Au6Ag5Ge (C2/m)

The starting structure is a calculated one from the Alexandria database (agm003675013).

r2SCAN: meta-GGA DFT (our DFT code), gave the structure
PBEsol: plane-wave DFT (our DFT code), relaxed for itself
MACE-MPA-0: machine-learned potential, relaxed for itself
HSE12s: hybrid DFT (our DFT code), at the r2SCAN geometry

Computing times, on virtual CPUs of a shared AMD EPYC server
Method | k-points | One run
r2SCAN (our DFT code) | 8×8×4 | 1.9 min on 2 CPUs
r2SCAN (VASP) | 8×8×4 | not given
PBEsol (our DFT code) | 8×8×4 | 98 s on 1 CPU
HSE06 (our DFT code) | 8×8×4 | 62 s on 16 CPUs
HSE12s (our DFT code) | 8×8×4 | 73 s on 16 CPUs
MACE-MPA-0 | n/a | under 1 s on 1 CPU
One run is the wall time to compute the 12-atom cell from scratch, at fixed geometry with those k-points, plus any analysis of its bands, orbitals and charges, which differs between methods.

HSE12s tends to make a metal's bands too wide and its moments too large, so a GGA is often nearer to measurement. HSE12s is a refit of the screened hybrid HSE06, with more exact exchange of half the range. The density of states is a broadened average over interpolated bands, and can be 20% or more from the value at the Fermi level itself.

Formation energy (eV/atom): r2SCAN gives 0.003, PBEsol gives −0.015, MACE-MPA-0 gives −0.008
Volume per atom (Å³): r2SCAN gives 17.45, PBEsol gives 16.88, MACE-MPA-0 gives 18.04
Bulk modulus (GPa): PBEsol gives 142, MACE-MPA-0 gives 100
Density of states within 0.4 eV of E_F (states/eV per atom): r2SCAN gives 0.27, PBEsol gives 0.29, HSE12s gives 0.23
Shear modulus (GPa): PBEsol gives 23, MACE-MPA-0 gives 18
Debye temperature from elasticity (K): PBEsol gives 163, MACE-MPA-0 gives 147
Highest phonon at Γ (cm⁻¹): PBEsol gives 166, MACE-MPA-0 gives 140

It has no band gap in r2SCAN. It has none in HSE06 or HSE12s either.

At 0 K, PBEsol finds no imaginary vibration at the zone centre.

data_Au6Ag5Ge
_symmetry_space_group_name_H-M 'C2/m'
_symmetry_Int_Tables_number 12
_cell_length_a 5.019
_cell_length_b 8.75
_cell_length_c 9.698
_cell_angle_alpha 90
_cell_angle_beta 100.57
_cell_angle_gamma 90
loop_
_atom_site_label
_atom_site_fract_x
_atom_site_fract_y
_atom_site_fract_z
Ge1 0 0.5 0.5
Ag1 0 0 0
Ag2 0 0.333 0
Ag3 0 0.1661 0.5
Au1 0.7502 0 0.2479
Au2 0.2503 0.167 0.2489